Relaxed structures: Ta3NbN4O4

The amount of C in Ta3NbN4O4 was varied, by putting it in place of one N atom (next to 1 Nb and 1 Ta) in cells of 36, 24 and 12 atoms. In each cell the atoms and the lattice relaxed.

Ta3NbN4O4 (Cm), relaxed in r2SCAN (VASP):
{"group": "Cm", "cell": {"a": 13.072, "b": 3.862, "c": 6.74, "beta": 107.68}, "sites": [["N", "2a", 0.0541, 0.5, 0.8634], ["N", "2a", 0.2407, 0, 0.8542], ["N", "2a", 0.2588, 0.5, 0.1481], ["N", "2a", 0.4462, 0, 0.1385], ["Nb", "2a", 0.3991, 0, 0.7892], ["O", "2a", 0.1345, 0, 0.2105], ["O", "2a", 0.1403, 0.5, 0.5072], ["O", "2a", 0.3595, 0, 0.4936], ["O", "2a", 0.3633, 0.5, 0.7901], ["Ta", "2a", 0.1022, 0.5, 0.2081], ["Ta", "2a", 0.1899, 0.5, 0.8045], ["Ta", "2a", 0.3114, 0, 0.1926]]}

C substituting for N (next to 1 Nb and 1 Ta) in Ta3NbN4O4 (Cm), 8.33% C, spin-polarized, relaxed in r2SCAN (VASP):
36
Lattice="-2.0628 -3.8635 6.4339 4.5055 1.9313 6.4206 -6.5692 5.7958 0.0132" pbc="T T T"
N -3.496 3.861 0.947
Ta -2.896 1.952 1.237
Nb -5.691 3.848 1.372
O -5.264 5.793 1.366
O -2.824 1.926 3.16
O 0.789 1.934 3.251
O -5.779 3.838 3.271
O -3.394 0.001 5.062
Ta -2.948 1.932 5.063
O -3.395 3.863 5.062
Ta -2.973 5.793 5.123
Ta 0.82 1.928 5.185
Ta -5.756 3.864 5.207
N -1.069 -1.941 5.528
N 1.406 -0.009 5.466
N -5.12 1.932 5.52
N -1.064 1.931 5.522
N -1.071 5.803 5.537
N -3.058 -1.905 7.293
N 1.057 1.931 7.338
N -3.064 5.771 7.304
C -3.056 1.925 7.381
N -5.561 3.867 7.373
Ta 1.602 -0.02 7.685
Ta -5.04 1.932 7.731
Nb -1.183 -1.918 7.784
O -0.657 -0.012 7.794
Nb -1.122 1.934 7.801
O -0.654 3.877 7.783
O 1.654 -0.002 9.589
O -4.925 1.944 9.623
O -1.273 1.957 9.705
O 1.1 -1.93 11.506
Ta 1.536 0.004 11.518
Ta -1.252 1.935 11.628
N -0.654 0.008 11.903

C substituting for N (next to 1 Nb and 1 Ta) in Ta3NbN4O4 (Cm), 8.33% C, spin-polarized, relaxed in PBE (VASP):
36
Lattice="-2.073 -3.8889 6.4555 4.5345 1.9441 6.4442 -6.6079 5.8335 0.0109" pbc="T T T"
N -3.514 3.885 0.951
Ta -2.914 1.965 1.248
Nb -5.722 3.874 1.372
O -5.306 5.831 1.361
O -2.839 1.941 3.174
O 0.801 1.949 3.261
O -5.812 3.867 3.28
O -3.402 0 5.082
Ta -2.961 1.944 5.104
O -3.404 3.888 5.085
Ta -2.988 5.828 5.144
Ta 0.836 1.942 5.209
Ta -5.789 3.891 5.229
N -1.074 -1.95 5.543
N 1.416 -0.008 5.485
N -5.159 1.944 5.532
N -1.059 1.946 5.533
N -1.075 5.836 5.553
N -3.074 -1.92 7.325
N -3.079 5.81 7.336
C -3.075 1.943 7.387
N 1.068 1.944 7.368
N -5.589 3.892 7.398
Ta 1.613 -0.02 7.707
Ta -5.062 1.944 7.749
Nb -1.188 -1.932 7.808
O -0.674 -0.01 7.808
Nb -1.139 1.946 7.814
O -0.668 3.9 7.804
O 1.664 -0.006 9.622
O -4.957 1.955 9.654
O -1.276 1.963 9.734
O 1.123 -1.944 11.553
Ta 1.548 0.005 11.564
Ta -1.255 1.944 11.668
N -0.653 0.008 11.944

C substituting for N (next to 1 Nb and 1 Ta) in Ta3NbN4O4 (Cm), 12.5% C, spin-polarized, relaxed in r2SCAN (VASP):
24
Lattice="-6.5819 1.9289 0.0168 0.0043 7.7303 -0.0041 2.0698 -3.8606 -6.4364" pbc="T T T"
N 1.073 1.924 -5.572
C 1.063 -1.859 -5.507
N -1.427 0.013 -5.515
N -1.414 3.856 -5.493
Ta -0.834 1.947 -5.194
Ta -0.919 -1.937 -5.137
Nb -3.589 0.012 -5.062
O -3.106 1.954 -5.071
Nb -3.629 3.854 -5.068
O -3.162 5.781 -5.074
O -0.767 1.918 -3.275
O -0.794 5.8 -3.252
O -3.714 0.009 -3.151
O -3.716 3.852 -3.167
O -1.334 -0.006 -1.354
Ta -0.886 1.924 -1.367
O -1.334 3.861 -1.376
Ta -0.899 5.792 -1.314
Ta -3.688 3.861 -1.231
Ta -3.693 7.726 -1.235
N -3.097 5.796 -0.951
N -3.07 1.927 -0.923
N -5.577 3.85 -0.912
N -5.578 7.726 -0.886

C substituting for N (next to 1 Nb and 1 Ta) in Ta3NbN4O4 (Cm), 12.5% C, spin-polarized, relaxed in PBE (VASP):
24
Lattice="-6.6192 1.9396 0.0137 0.0068 7.7818 -0.0038 2.0773 -3.8859 -6.4593" pbc="T T T"
N 1.081 1.942 -5.581
C 1.062 -1.884 -5.534
N -1.41 0.009 -5.531
N -1.425 3.88 -5.512
Ta -0.923 -1.95 -5.168
Ta -0.834 1.96 -5.207
Nb -3.621 0.014 -5.092
O -3.156 1.958 -5.105
Nb -3.648 3.885 -5.093
O -3.206 5.826 -5.114
O -0.781 1.939 -3.285
O -0.831 5.839 -3.263
O -3.714 0.001 -3.165
O -3.725 3.882 -3.184
O -1.329 3.886 -1.367
O -1.323 -0.003 -1.342
Ta -0.894 1.938 -1.346
Ta -0.907 5.832 -1.32
Ta -3.702 3.886 -1.235
Ta -3.716 7.773 -1.24
N -3.109 5.834 -0.955
N -3.103 1.935 -0.939
N -5.599 3.874 -0.919
N -5.609 7.77 -0.897

C substituting for N (next to 1 Nb and 1 Ta) in Ta3NbN4O4 (Cm), 25% C, spin-polarized, relaxed in r2SCAN (VASP):
12
Lattice="0 3.8548 0 -2.1058 0 6.4321 6.6999 -1.9274 -0.0148" pbc="T T T"
C 5.688 0 0.934
N 3.176 1.927 0.91
Ta 3.698 0 1.225
O 1.339 0 1.296
Nb 0.957 1.927 1.369
O 3.639 0 3.151
O 0.941 1.927 3.264
Ta 3.684 0 5.072
Ta 0.801 1.927 5.185
O 3.287 1.927 5.154
N 1.437 0 5.463
N -1.084 1.927 5.481

C substituting for N (next to 1 Nb and 1 Ta) in Ta3NbN4O4 (Cm), 25% C, spin-polarized, relaxed in PBE (VASP):
12
Lattice="0 3.8853 0 -2.1137 0 6.4702 6.7032 -1.9427 -0.022" pbc="T T T"
C 5.685 0 0.916
N 3.167 1.943 0.91
Ta 3.691 0 1.24
O 1.357 0 1.32
Nb 0.94 1.943 1.367
O 3.701 0 3.169
O 0.874 1.943 3.282
Ta 3.686 0 5.109
O 3.271 1.943 5.137
Ta 0.813 1.943 5.217
N 1.439 0 5.499
N -1.087 1.943 5.522
